Relaxed structures: SrCa2In2As4

The Sr and Ca atoms of SrCa2In2As4 were arranged in different patterns on the sites that they share. All patterns used one cell of 18 atoms with 6 of these sites, and the atoms and the lattice relaxed.

SrCa2In2As4 (P-1), C2/m order, relaxed in PBEsol (GPAW):
{"group": "P-1", "cell": {"a": 4.254, "b": 7.422, "c": 8.692, "alpha": 84.64, "beta": 75.85, "gamma": 73.37}, "sites": [["As", "2i", 0.2662, 0.8182, 0.6482], ["As", "2i", 0.4085, 0.2942, 0.8868], ["Ca", "2i", 0.1776, 0.4436, 0.2026], ["In", "2i", 0.3592, 0.9373, 0.345], ["Sr", "1a", 0, 0, 0]]}

SrCa2In2As4 (P1), Cm order, relaxed in PBEsol (GPAW):
18
Lattice="-7.0386 2.1135 -0.0516 0.0051 8.4712 -0.0061 -0.1762 -2.1119 -8.3027" pbc="T T T"
As -5.336 2.13 -7.625
As -5.333 6.366 -7.628
Sr -3.501 0.012 -6.433
Sr -3.498 4.247 -6.436
In -6.83 2.12 -5.533
In -6.827 6.356 -5.536
As -1.463 2.127 -5.253
As -1.461 6.363 -5.256
As -5.617 2.107 -3.116
As -5.614 6.343 -3.119
In -0.3 2.116 -2.817
In -0.298 6.352 -2.82
Ca -3.771 4.226 -1.786
Ca -3.768 8.461 -1.789
As -1.977 2.109 -0.858
As -1.974 6.345 -0.861
Ca -0.053 4.237 -0.013
Ca -0.05 8.472 -0.016
